CrFeBr4 (Cm)

The starting structure is that of CrI2 (Cmc2_1), with half of the Cr replaced by Fe and I replaced by Br in one ordered arrangement.

We optimised the atoms and lattice with plane-wave rev-vdW-DF2 in VASP, keeping the symmetry. We then ran LAK (VASP) and LDA (Quantum ESPRESSO) on the result.

Computing times, on virtual CPUs of a shared server
Method | k-points | One run
rev-vdW-DF2 (VASP) | 12×12×3 | not given
LDA (Quantum ESPRESSO) | 12×12×3 | 3.2 min on 16 CPUs
LAK (VASP) | 12×12×3 | not given
One run is the wall time to compute the 6-atom cell from scratch, at fixed geometry with those k-points, plus any analysis of its bands, orbitals and charges, which differs between methods.

The density of states is a broadened average over interpolated bands, and can be 20% or more from the value at the Fermi level itself. rev-vdW-DF2 often misses the gap of magnetic compounds like this one. The formation energy's elemental references include the Br2 molecule. The spins were started parallel, and another order may lie lower.

data_CrFeBr4
_symmetry_space_group_name_H-M 'Cm'
_symmetry_Int_Tables_number 8
_cell_length_a 6.616
_cell_length_b 3.658
_cell_length_c 12.407
_cell_angle_alpha 90
_cell_angle_beta 92.73
_cell_angle_gamma 90
loop_
_atom_site_label
_atom_site_fract_x
_atom_site_fract_y
_atom_site_fract_z
Cr1 0.8343 0 0.8736
Fe1 0.1658 0 0.3736
Br1 0.1921 0 0.7499
Br2 0.8234 0 0.254
Br3 0.5084 0 0.4934
Br4 0.476 0 0.9975

Property | rev-vdW-DF2 | LAK | LDA
Formation energy (eV/atom) | −0.711 | n/a | n/a
Spin moment per atom (μB) | 1.31 | 1.33 | 1.31
Volume per atom (Å³) | 24.99 | n/a | n/a
Density of states at E_F (states/eV per atom) | 0.73 | 0.55 | 0.88

It has no band gap in rev-vdW-DF2, and the states at the Fermi level are mainly Fe d and Cr d. Local-orbital vdW-DF2 in the program SIESTA disagrees on the volume per atom, giving 28.28 Å³. Local-orbital LDA in the program CP2K has no result, as it didn't converge within the allowed steps.